Relaxed structures: Ti5O

In Ti5O, a fraction x of the O atoms was replaced by N. Every composition used one cell of 12 atoms with 2 of these sites, and the atoms and the lattice relaxed.

Ti5O (C2/c), relaxed in PBEsol:
{"group": "C2/c", "cell": {"a": 9.825, "b": 5.046, "c": 7.516, "beta": 111.26}, "sites": [["O", "4a", 0, 0, 0], ["Ti", "4e", 0, 0.1604, 0.25], ["Ti", "8f", 0.1043, 0.3307, 0.9492], ["Ti", "8f", 0.2006, 0.1677, 0.647]]}

Ti5O (C2/c), relaxed in r2SCAN+rVV10:
{"group": "C2/c", "cell": {"a": 9.879, "b": 5.084, "c": 7.564, "beta": 111.19}, "sites": [["O", "4a", 0, 0, 0], ["Ti", "4e", 0, 0.1598, 0.25], ["Ti", "8f", 0.1043, 0.3304, 0.9488], ["Ti", "8f", 0.2006, 0.1667, 0.6467]]}

Ti10ON (P-1), relaxed in r2SCAN:
{"group": "P-1", "cell": {"a": 5.113, "b": 5.582, "c": 7.575, "alpha": 71.21, "beta": 89.78, "gamma": 62.81}, "sites": [["N", "1b", 0, 0, 0.5], ["O", "1a", 0, 0, 0], ["Ti", "2i", 0.035, 0.5982, 0.1458], ["Ti", "2i", 0.1587, 0.9983, 0.252], ["Ti", "2i", 0.2243, 0.2065, 0.5483], ["Ti", "2i", 0.3604, 0.6028, 0.6471], ["Ti", "2i", 0.4335, 0.7931, 0.9468]]}

Ti10ON (P-1), relaxed in PBEsol:
{"group": "P-1", "cell": {"a": 5.06, "b": 5.533, "c": 7.512, "alpha": 71.16, "beta": 89.77, "gamma": 62.87}, "sites": [["N", "1b", 0, 0, 0.5], ["O", "1a", 0, 0, 0], ["Ti", "2i", 0.0331, 0.5984, 0.1461], ["Ti", "2i", 0.1602, 0.9979, 0.2519], ["Ti", "2i", 0.2242, 0.2075, 0.5479], ["Ti", "2i", 0.3624, 0.6026, 0.6475], ["Ti", "2i", 0.4339, 0.7932, 0.9471]]}

Ti10ON (P-1), relaxed in r2SCAN+rVV10:
{"group": "P-1", "cell": {"a": 5.099, "b": 5.567, "c": 7.559, "alpha": 71.2, "beta": 89.76, "gamma": 62.85}, "sites": [["N", "1b", 0, 0, 0.5], ["O", "1a", 0, 0, 0], ["Ti", "2i", 0.0344, 0.5982, 0.1456], ["Ti", "2i", 0.1595, 0.9979, 0.252], ["Ti", "2i", 0.2243, 0.2072, 0.5482], ["Ti", "2i", 0.361, 0.6025, 0.6473], ["Ti", "2i", 0.4336, 0.7933, 0.9467]]}

Ti5N (C2/c), relaxed in PBEsol:
{"group": "C2/c", "cell": {"a": 9.864, "b": 5.071, "c": 7.519, "beta": 111.08}, "sites": [["N", "4a", 0, 0, 0], ["Ti", "4e", 0, 0.1594, 0.25], ["Ti", "8f", 0.103, 0.3273, 0.9502], ["Ti", "8f", 0.1986, 0.1644, 0.6463]]}

Ti5N (C2/c), relaxed in r2SCAN+rVV10:
{"group": "C2/c", "cell": {"a": 9.929, "b": 5.111, "c": 7.566, "beta": 111.06}, "sites": [["N", "4a", 0, 0, 0], ["Ti", "4e", 0, 0.1591, 0.25], ["Ti", "8f", 0.1028, 0.3272, 0.95], ["Ti", "8f", 0.1988, 0.1629, 0.6459]]}
